Relaxed structures: Ge7Si

One point defect at a time was put into Ge7Si: Si vacancy; Ge vacancy (site 4 of 7). The perfect cell has 32 atoms. Its lattice was held, and the atoms relaxed.

Ge7Si (Pm), relaxed in LDA (CP2K):
{"group": "Pm", "cell": {"a": 6.465, "b": 3.922, "c": 6.776, "beta": 90.01}, "sites": [["Ge", "1a", 0.0608, 0, 0.671], ["Ge", "1a", 0.4372, 0, 0.6679], ["Ge", "1a", 0.5614, 0, 0.3334], ["Ge", "1a", 0.9368, 0, 0.3334], ["Ge", "1b", 0.0612, 0.5, 0.1629], ["Ge", "1b", 0.4368, 0.5, 0.1655], ["Ge", "1b", 0.5682, 0.5, 0.8328], ["Si", "1b", 0.9377, 0.5, 0.8331]]}

A neutral Si vacancy in Ge7Si (Pm), 32-atom cell, spin-polarized, relaxed in r2SCAN (our DFT code):
31
Lattice="6.5525 0 -6.8643 -6.5653 0 -6.8765 -6.5589 7.9541 -0.0061" pbc="T T T"
Ge -2.89 3.991 -11.441
Ge -6.985 7.922 -11.364
Ge 0.423 4.004 -9.163
Ge -10.216 7.919 -9.15
Ge -3.766 3.993 -9.141
Ge -3.766 7.938 -9.141
Ge -6.262 4.112 -8.958
Ge -6.262 7.819 -8.958
Si -6.974 1.977 -8.025
Ge -2.841 2.002 -8.028
Si -0.415 2 -8.019
Ge 3.717 1.975 -8.022
Ge -9.14 5.966 -8.049
Ge -2.813 5.966 -8.02
Si -0.403 5.966 -8.011
Ge -6.238 5.966 -6.1
Ge -10.217 5.966 -5.802
Ge -3.763 5.966 -5.76
Ge -6.179 1.965 -5.731
Ge -3.708 1.975 -5.734
Ge 0.38 2.012 -5.725
Ge 2.851 2.002 -5.728
Ge 0.411 5.966 -5.741
Ge -6.967 4.035 -4.654
Ge -6.967 7.896 -4.654
Ge -2.889 3.985 -4.599
Ge -9.442 7.94 -4.577
Ge -2.889 7.946 -4.599
Ge -0.419 4.01 -4.487
Ge -3.65 4.012 -2.273
Ge -6.129 7.927 -2.299

A neutral Si vacancy in Ge7Si (Pm), 32-atom cell, spin-polarized, relaxed in PBEsol (our DFT code):
31
Lattice="6.546 0 -6.8735 -6.5438 0 -6.8714 -6.5449 7.9616 0.0011" pbc="T T T"
Ge -2.875 4.005 -11.439
Ge -6.958 7.921 -11.353
Ge 0.448 4.012 -9.161
Ge -3.78 4.008 -9.139
Ge -10.157 7.889 -9.117
Ge -3.78 7.934 -9.139
Ge -6.29 4.168 -8.916
Ge -6.29 7.774 -8.916
Si -6.952 1.977 -8.024
Ge -2.836 2.008 -8.034
Si -0.407 2.004 -8.025
Ge 3.709 1.973 -8.035
Ge -8.894 5.971 -8.046
Ge -2.804 5.971 -8.014
Si -0.395 5.971 -8.01
Ge -6.276 5.971 -6.183
Ge -10.161 5.971 -5.847
Ge -3.787 5.971 -5.764
Ge -6.173 1.969 -5.72
Ge -3.699 1.975 -5.73
Ge 0.372 2.012 -5.721
Ge 2.846 2.006 -5.731
Ge 0.435 5.971 -5.746
Ge -2.89 3.998 -4.595
Ge -6.941 4.059 -4.648
Ge -9.421 7.938 -4.566
Ge -6.941 7.884 -4.648
Ge -2.89 7.944 -4.595
Ge -0.414 4.022 -4.482
Ge -6.098 7.93 -2.288
Ge -3.613 4.053 -2.246

A neutral Si vacancy in Ge7Si (Pm), 32-atom cell, spin-polarized, relaxed in r2SCAN+rVV10 (our DFT code):
31
Lattice="6.5448 0 -6.8456 -6.5466 0 -6.8473 -6.5457 7.9255 -0.0008" pbc="T T T"
Ge -2.873 3.979 -11.397
Ge -6.963 7.888 -11.308
Ge -3.758 3.982 -9.106
Ge 0.434 3.991 -9.136
Ge -10.184 7.885 -9.107
Ge -3.758 7.906 -9.106
Ge -6.251 4.121 -8.899
Ge -6.251 7.767 -8.899
Si -6.954 1.968 -7.992
Ge -2.83 1.997 -7.999
Si -0.408 1.995 -7.991
Ge 3.716 1.966 -7.998
Ge -9.082 5.944 -8.012
Ge -2.798 5.944 -7.99
Si -0.395 5.944 -7.982
Ge -6.232 5.944 -6.121
Ge -10.19 5.944 -5.782
Ge -6.163 1.954 -5.701
Ge -3.698 1.967 -5.712
Ge 0.383 2.009 -5.7
Ge 2.848 1.996 -5.711
Ge -3.76 5.944 -5.742
Ge 0.419 5.944 -5.718
Ge -6.948 4.028 -4.641
Ge -2.882 3.973 -4.581
Ge -9.418 7.909 -4.552
Ge -6.948 7.86 -4.641
Ge -2.882 7.915 -4.581
Ge -0.416 4 -4.46
Ge -3.637 4.003 -2.26
Ge -6.111 7.897 -2.291

A neutral Si vacancy in Ge7Si (Pm), 32-atom cell, spin-polarized, relaxed in LDA (CP2K):
31
Lattice="6.4653 0 -6.7769 -6.4644 0 -6.7761 -6.4649 7.8445 0.0004" pbc="T T T"
Ge -2.841 3.944 -11.282
Ge -6.877 7.803 -11.196
Ge -3.723 3.948 -9.013
Ge 0.439 3.949 -9.042
Ge -10.045 7.782 -9
Ge -3.723 7.819 -9.013
Ge -6.196 4.106 -8.801
Ge -6.196 7.661 -8.801
Ge 3.657 1.948 -7.919
Si -6.872 1.954 -7.91
Ge -2.808 1.974 -7.919
Si -0.407 1.969 -7.91
Ge -8.842 5.883 -7.936
Ge -2.769 5.883 -7.903
Si -0.389 5.883 -7.9
Ge -6.173 5.883 -6.076
Ge -10.045 5.883 -5.752
Ge -3.723 5.883 -5.68
Ge 0.427 5.883 -5.661
Ge -6.092 1.938 -5.636
Ge -3.654 1.947 -5.649
Ge 0.373 1.984 -5.636
Ge 2.811 1.976 -5.65
Ge -6.862 3.994 -4.588
Ge -6.862 7.773 -4.588
Ge -2.851 3.935 -4.53
Ge -9.306 7.823 -4.505
Ge -2.851 7.831 -4.53
Ge -0.412 3.963 -4.42
Ge -6.026 7.818 -2.265
Ge -3.581 3.985 -2.224

A neutral Ge vacancy (site 4 of 7) in Ge7Si (Pm), 32-atom cell, relaxed in r2SCAN (our DFT code):
31
Lattice="6.5525 0 -6.8643 -6.5653 0 -6.8765 -6.5589 7.9541 -0.0061" pbc="T T T"
Ge -2.916 3.982 -11.466
Ge -3.635 0 -9.255
Ge 0.324 0 -9.286
Ge 2.8 0 -9.151
Ge -6.188 3.965 -9.104
Ge -3.713 3.964 -9.147
Ge 0.371 3.989 -9.098
Si -6.981 5.996 -8.053
Si -6.98 1.953 -7.982
Ge -2.851 1.967 -8.012
Si -0.422 1.958 -8.046
Ge 3.713 1.985 -8.03
Ge -9.41 5.987 -8.018
Ge -2.846 5.969 -8.037
Si -0.421 6.001 -7.976
Ge 0.442 1.977 -5.772
Ge -6.117 5.977 -5.778
Ge 2.915 1.924 -5.711
Ge -3.782 1.967 -5.73
Ge -10.34 5.987 -5.737
Ge -3.644 6.03 -5.717
Ge -6.271 1.81 -5.649
Ge 0.288 6.144 -5.643
Ge -2.874 0 -4.577
Ge -0.417 0 -4.578
Ge 4.083 0 -4.613
Ge -6.993 3.944 -4.59
Ge -2.91 3.973 -4.596
Ge -0.434 4.01 -4.584
Ge 0.429 0 -2.266
Ge -3.706 3.99 -2.277

A neutral Ge vacancy (site 4 of 7) in Ge7Si (Pm), 32-atom cell, relaxed in PBEsol (our DFT code):
31
Lattice="6.546 0 -6.8735 -6.5438 0 -6.8714 -6.5449 7.9616 0.0011" pbc="T T T"
Ge -6.309 6.233 -12.471
Ge -2.897 3.994 -11.47
Ge 0.266 0 -9.394
Ge -3.593 0 -9.275
Ge 2.762 0 -9.168
Ge -6.175 3.967 -9.095
Ge -3.696 3.966 -9.142
Ge 0.37 3.995 -9.097
Si -0.406 1.948 -8.054
Si -6.951 6.013 -8.053
Si -6.952 1.946 -7.967
Ge -2.835 1.967 -8.001
Ge 3.71 1.974 -8.042
Ge -9.38 5.994 -8
Ge -2.835 5.987 -8.041
Si -0.407 6.015 -7.968
Ge 0.462 1.974 -5.777
Ge -6.083 5.988 -5.776
Ge 2.945 1.904 -5.701
Ge -3.804 1.96 -5.726
Ge -10.349 6.002 -5.724
Ge -3.6 6.058 -5.7
Ge -6.31 1.728 -5.599
Ge -2.866 0 -4.574
Ge -0.411 0 -4.579
Ge 4.239 0 -4.608
Ge -6.963 3.943 -4.595
Ge -2.899 3.967 -4.597
Ge -0.418 4.018 -4.596
Ge 0.445 0 -2.268
Ge -3.697 3.996 -2.27

A neutral Ge vacancy (site 4 of 7) in Ge7Si (Pm), 32-atom cell, relaxed in r2SCAN+rVV10 (our DFT code):
31
Lattice="6.5448 0 -6.8456 -6.5466 0 -6.8473 -6.5457 7.9255 -0.0008" pbc="T T T"
Ge -6.264 6.151 -12.449
Ge -2.9 3.969 -11.424
Ge 0.321 0 -9.296
Ge -3.62 0 -9.226
Ge 2.794 0 -9.127
Ge -6.169 3.947 -9.064
Ge -3.699 3.949 -9.112
Ge 0.377 3.979 -9.063
Si -0.414 1.946 -8.026
Ge -2.839 1.958 -7.98
Ge 3.711 1.975 -8.005
Ge -9.385 5.967 -7.981
Si -6.96 5.979 -8.027
Ge -2.835 5.951 -8.006
Si -6.96 1.942 -7.94
Si -0.415 5.984 -7.94
Ge 0.449 1.97 -5.755
Ge -6.096 5.956 -5.756
Ge 2.917 1.912 -5.69
Ge -3.776 1.957 -5.707
Ge -10.322 5.968 -5.708
Ge -3.629 6.014 -5.691
Ge -6.263 1.774 -5.603
Ge -2.86 0 -4.559
Ge -0.412 0 -4.562
Ge 4.108 0 -4.597
Ge -6.974 3.928 -4.57
Ge -2.9 3.956 -4.578
Ge -0.429 3.998 -4.57
Ge 0.433 0 -2.258
Ge -3.699 3.976 -2.265

A neutral Ge vacancy (site 4 of 7) in Ge7Si (Pm), 32-atom cell, relaxed in LDA (CP2K):
31
Lattice="6.4653 0 -6.7769 -6.4644 0 -6.7761 -6.4649 7.8445 0.0004" pbc="T T T"
Ge -6.207 6.133 -12.29
Ge -2.862 3.931 -11.308
Ge 0.292 0 -9.271
Ge -3.564 0 -9.133
Ge 2.747 0 -9.04
Ge -6.094 3.905 -8.971
Ge -3.652 3.908 -9.018
Ge 0.371 3.939 -8.971
Si -0.403 1.916 -7.952
Si -6.868 5.928 -7.951
Ge -2.805 1.939 -7.894
Ge 3.661 1.95 -7.926
Ge -9.27 5.905 -7.894
Ge -2.804 5.895 -7.925
Si -6.87 1.918 -7.848
Si -0.405 5.927 -7.848
Ge 0.449 1.947 -5.698
Ge -6.016 5.897 -5.697
Ge -3.74 1.933 -5.644
Ge 2.892 1.886 -5.627
Ge -10.205 5.912 -5.643
Ge -3.573 5.958 -5.627
Ge -6.207 1.711 -5.514
Ge -2.821 0 -4.511
Ge -0.403 0 -4.515
Ge 4.116 0 -4.547
Ge -6.882 3.884 -4.527
Ge -2.862 3.913 -4.531
Ge -0.417 3.96 -4.527
Ge 0.433 0 -2.237
Ge -3.652 3.936 -2.242
